Relaxed structures: W

Films of W with (110) faces were cut to different thicknesses. Each has the bulk's composition, and bare surfaces. The in-plane lattice was held at the bulk's, and all atoms relaxed.

The (110) surface of W (Im-3m), 4.5 Å film, relaxed in PBEsol (GPAW):
2
Lattice="2.732 0 0 -0.9107 2.5757 0 0 0 15.2319" pbc="T T F"
W 0.911 1.288 6.589
W 0 0 8.643
